Magnetic moments of Tb3Cr11C4 (Cmmm)

The starting structure is that of Ce3Co11B4 (P6/mmm), with Ce replaced by Tb, Co replaced by Cr, and B replaced by C.

Method
VASP relaxed the atoms and the lattice in PBE, with PBE PAW potentials (C, Cr_pv, Tb_3), a 520 eV cutoff, Gaussian smearing of 0.1 eV and 6×6×3 k-points along the computed cell's own vectors. The spins are collinear and spin–orbit coupling is left out, so no moment has an orbital part. An atom's moment is the part within a sphere round it, so the atoms' moments needn't add up to the cell's. In a test, such moments on V to Ni lay typically 0.2 to 0.4 μB from measured ordered moments. In a test, a search of spin orders like the one below ended with antiparallel spins for three in four known antiferromagnets, and with parallel ones for seven in eight ferromagnets.

Computing times, on virtual CPUs of a shared Intel Xeon server
Method | k-points | Work | Runs | Total CPU time
PBE (VASP) | 6×6×3 | 1 cell of 18 atoms, relaxed | 7 | 3.1 h
A total includes any relaxation, mostly from another method's geometry, and further runs for band edges, spin states, other properties or references, whose cells and meshes can differ.

The 4f electrons of Tb are frozen in the core, as in Tb³⁺, so no computed moment includes theirs. By Hund's rules the free ion has 9 μB, from spin and orbit together, and a crystal's field can lower that. The PBE formation energy is against the pure elements, each relaxed by the same method, and has no fitted corrections. In a test on known compounds, such values lay typically 0.05 eV per atom from measured enthalpies, and over 0.18 in one case of ten.

Results
Property | Method and value
Net spin moment of the 18-atom cell, without the 4f electrons of Tb | PBE gives 1.01 μB
Formation energy | PBE gives 0.103 eV/atom
Volume | PBE gives 12.63 Å³ per atom

In PBE the state given has antiparallel spins that don't cancel, and no gap or one of under 0.1 eV. Its spins started with sizes of 3 μB on some of the Cr. The crystal was first relaxed from a start with parallel spins, and one other pattern of signs was then tried at that geometry. That lay 10 meV per atom of Cr below the first state, so it was relaxed in its turn and is the one given. The first had antiparallel spins that don't cancel, with a net moment of 4.45 μB for this cell. An order that wasn't tried may lie lower. The relaxation kept the symmetry of the atoms and their starting spins. Any distortions of under 0.02 Å were then averaged out. The crystal started in the space group P6/mmm and ended in Cmmm. That change may belong to this one state at 0 K, and need not be seen in a sample.

As the formation energy is positive, the crystal is unstable against its elements in this method.

Structure
The crystal is orthorhombic, Cmmm (No. 65), with a = 5.248 Å, b = 8.852 Å, c = 9.790 Å. These and the sites are of the conventional cell, and the computed one has 18 atoms.

Element | Site | Position | Spin moment in PBE, without the 4f electrons of Tb (μB)
C | 8n | 0, 0.3286, 0.3478 | −0.01
Cr | 4i | 0, 0.3332, 0 | 0.05
Cr | 4f | 1/4, 1/4, 1/2 | 1.31
Cr | 2c | 0, 1/2, 1/2 | −1.47
Cr | 8m | 1/4, 1/4, 0.2024 | −0.26
Cr | 4l | 0, 1/2, 0.2034 | 0.38
Tb | 4k | 0, 0, 0.3458 | 0.00
Tb | 2a | 0, 0, 0 | 0.02